Relaxed structures: PdNiIn4

One point defect at a time was put into PdNiIn4: Pd vacancy; Ni interstitial; In interstitial. The perfect cell has 24 atoms. Its lattice was held, and the atoms relaxed.

PdNiIn4 (Fmmm), relaxed in r2SCAN:
{"group": "Fmmm", "cell": {"a": 8.973, "b": 8.973, "c": 11.737}, "sites": [["In", "16m", 0, 0.1785, 0.1325], ["In", "16n", 0.1792, 0, 0.3683], ["Ni", "8f", 0.25, 0.25, 0.25], ["Pd", "8e", 0.25, 0.25, 0]]}

PdNiIn4 (Fmmm), relaxed in PBEsol:
{"group": "Fmmm", "cell": {"a": 8.94, "b": 8.94, "c": 11.562}, "sites": [["In", "16m", 0, 0.1754, 0.1324], ["In", "16n", 0.1758, 0, 0.3681], ["Ni", "8f", 0.25, 0.25, 0.25], ["Pd", "8e", 0.25, 0.25, 0]]}

A neutral Pd vacancy in PdNiIn4 (Fmmm), 24-atom cell, relaxed in r2SCAN:
{"group": "C2/m", "cell": {"a": 8.973, "b": 11.737, "c": 8.973, "beta": 90.0}, "sites": [["In", "8j", 0.0649, 0.1292, 0.7569], ["In", "8j", 0.0662, 0.3681, 0.2496], ["In", "8j", 0.2431, 0.1297, 0.0636], ["In", "8j", 0.2488, 0.1329, 0.4304], ["Ni", "4g", 0, 0.2525, 0], ["Ni", "4h", 0, 0.2523, 0.5], ["Pd", "2b", 0, 0.5, 0], ["Pd", "2c", 0, 0, 0.5], ["Pd", "2d", 0, 0.5, 0.5]]}

A neutral Pd vacancy in PdNiIn4 (Fmmm), 24-atom cell, relaxed in PBEsol:
{"group": "C2/m", "cell": {"a": 8.94, "b": 11.562, "c": 8.94, "beta": 90.0}, "sites": [["In", "8j", 0.0701, 0.1296, 0.7571], ["In", "8j", 0.0712, 0.3679, 0.2497], ["In", "8j", 0.2428, 0.1299, 0.0686], ["In", "8j", 0.249, 0.133, 0.4259], ["Ni", "4g", 0, 0.2535, 0], ["Ni", "4h", 0, 0.2518, 0.5], ["Pd", "2b", 0, 0.5, 0], ["Pd", "2c", 0, 0, 0.5], ["Pd", "2d", 0, 0.5, 0.5]]}

A neutral Ni interstitial in PdNiIn4 (Fmmm), 24-atom cell, relaxed in r2SCAN:
{"group": "Amm2", "cell": {"a": 8.973, "b": 11.737, "c": 8.973}, "sites": [["In", "4d", 0, 0.1299, 0.0689], ["In", "4d", 0, 0.1306, 0.4341], ["In", "4e", 0.5, 0.1319, 0.9267], ["In", "4e", 0.5, 0.1367, 0.5763], ["In", "8f", 0.175, 0.1305, 0.7515], ["In", "8f", 0.3091, 0.1387, 0.2478], ["Ni", "2b", 0.5, 0, 0.3423], ["Ni", "8f", 0.2463, 0.2496, 0.001], ["Pd", "4c", 0.2501, 0, 0.5049], ["Pd", "4c", 0.2523, 0, 0.0003]]}

A neutral Ni interstitial in PdNiIn4 (Fmmm), 24-atom cell, relaxed in PBEsol:
{"group": "Amm2", "cell": {"a": 8.94, "b": 11.562, "c": 8.94}, "sites": [["In", "4d", 0, 0.1305, 0.0726], ["In", "4d", 0, 0.1309, 0.4293], ["In", "4e", 0.5, 0.1322, 0.9243], ["In", "4e", 0.5, 0.1374, 0.5827], ["In", "8f", 0.1719, 0.1308, 0.7509], ["In", "8f", 0.3127, 0.1386, 0.2464], ["Ni", "2b", 0.5, 0, 0.3509], ["Ni", "8f", 0.2466, 0.2499, 0.5], ["Pd", "4c", 0.2495, 0, 0.5046], ["Pd", "4c", 0.2512, 0, 0.9993]]}

A neutral In interstitial in PdNiIn4 (Fmmm), 24-atom cell, relaxed in r2SCAN:
25
Lattice="-3.1725 3.1725 5.8686 3.1725 -3.1725 5.8686 6.345 6.345 0" pbc="T T T"
In 4.292 5.245 1.545
In 2.061 1.149 1.552
Ni 0.082 -0.043 2.784
Ni 3.245 3.154 3.18
In 4.403 0.923 4.197
In 1.179 1.797 4.2
In 5.454 4.342 4.19
In 2.175 5.478 4.163
In 2.123 -1.174 4.318
In 4.393 7.419 4.341
Pd 0.097 -0.068 5.869
Pd 6.398 0.075 5.869
Pd -3.119 3.126 5.869
In 3.484 3.129 5.869
Pd 0.949 3.78 5.869
In 2.123 -1.174 7.419
In 4.393 7.419 7.396
In 4.403 0.923 7.54
In 1.179 1.797 7.537
In 5.454 4.342 7.547
In 2.175 5.478 7.574
Ni 3.245 3.154 8.557
Ni 0.082 -0.043 8.953
In 2.061 1.149 10.185
In 4.292 5.245 10.192

A neutral In interstitial in PdNiIn4 (Fmmm), 24-atom cell, relaxed in PBEsol:
25
Lattice="-3.1606 3.1606 5.7812 3.1606 -3.1606 5.7812 6.3213 6.3213 0" pbc="T T T"
In 2.072 1.11 1.537
In 4.258 5.231 1.523
Ni 0.069 -0.042 2.752
Ni 3.237 3.137 3.106
In 4.363 0.895 4.124
In 1.146 1.82 4.134
In 5.44 4.312 4.139
In 2.204 5.477 4.1
In 2.126 -1.149 4.255
In 4.368 7.388 4.278
Pd 0.098 -0.062 5.781
Pd 6.364 0.065 5.781
In 3.48 3.089 5.781
Pd 0.981 3.805 5.781
Pd 3.205 9.435 5.781
In 2.126 -1.149 7.308
In 4.368 7.388 7.285
In 4.363 0.895 7.438
In 1.146 1.82 7.428
In 5.44 4.312 7.424
In 2.204 5.477 7.462
Ni 3.237 3.137 8.456
Ni 0.069 -0.042 8.81
In 2.072 1.11 10.025
In 4.258 5.231 10.039
